Computed properties of InAl7As7P (Cm)

This crystal was built from InAl7As7Sb (Cm; itself made from AlAs by substitution) by replacing Sb by P.

How was it computed?
We optimised the atoms and lattice with plane-wave HSE06 in VASP, keeping the symmetry. For comparison we relaxed it with r2SCAN (VASP) and the machine-learned potential PET-OMat-S.

Computing times, on virtual CPUs of a shared Intel Xeon server
Method | k-points | One run
HSE06 (VASP) | 3×3×1 | 3.9 min on 6 CPUs
r2SCAN (VASP) | 7×7×2 | 2.9 min on 6 CPUs
mBEEF (VASP) | 7×7×2 | 4 min on 4 CPUs
G0W0@r2SCAN (VASP) | 4×4×1 | 17 min on 16 CPUs
evGW0@r2SCAN (VASP) | 4×4×1 | 26 min on 16 CPUs
PET-OMat-S | n/a | under 1 s on 1 CPU
One run is the wall time to compute the 16-atom cell from scratch, at fixed geometry with those k-points, plus any analysis of its bands, orbitals and charges, which differs between methods. Semilocal runs correct the energies, forces and stresses of HSE06 (VASP) for a coarse k-mesh, and a single run's time leaves them out.

The formation energy's elemental references include orthorhombic P. The HSE06 k-mesh is coarse, which can put its gap about 0.1 eV off.

What does the calculation predict?
Property | HSE06 | r2SCAN | PET-OMat-S
Band gap (eV) | 2.03 | 1.67 | n/a
Formation energy (eV/atom) | −0.605 | −0.604 | −0.455
Volume per atom (Å³) | 23.15 | 23.17 | 23.85
Bulk modulus (GPa) | n/a | n/a | 66

In HSE06 the gap is indirect; the valence edge is mainly As p. The self-consistent evGW0@r2SCAN in the program VASP gives a band gap of 1.92 eV.

What is known of its stability?
At 0 K, PET-OMat-S finds no imaginary vibration in a supercell of 64 atoms.

Where are the atoms?
The crystal is monoclinic (Cm). Its primitive cell in POSCAR format:
InAl7As7P
1.0
6.6885 -2.0147 0.0015
6.6885 2.0147 0.0015
-2.4293 0 13.7414
Al As In P
7 7 1 1
Direct
0.0016 0.0016 0.0048
0.7517 0.7517 0.1248
0.501 0.501 0.2501
0.2506 0.2506 0.3757
0.9993 0.9993 0.4953
0.7484 0.7484 0.6267
0.2528 0.2528 0.8735
0.5647 0.5647 0.0962
0.3139 0.3139 0.2191
0.0636 0.0636 0.3417
0.8126 0.8126 0.4703
0.5629 0.5629 0.5851
0.0679 0.0679 0.8537
0.8151 0.8151 0.9679
0.4937 0.4937 0.7488
0.3001 0.3001 0.7163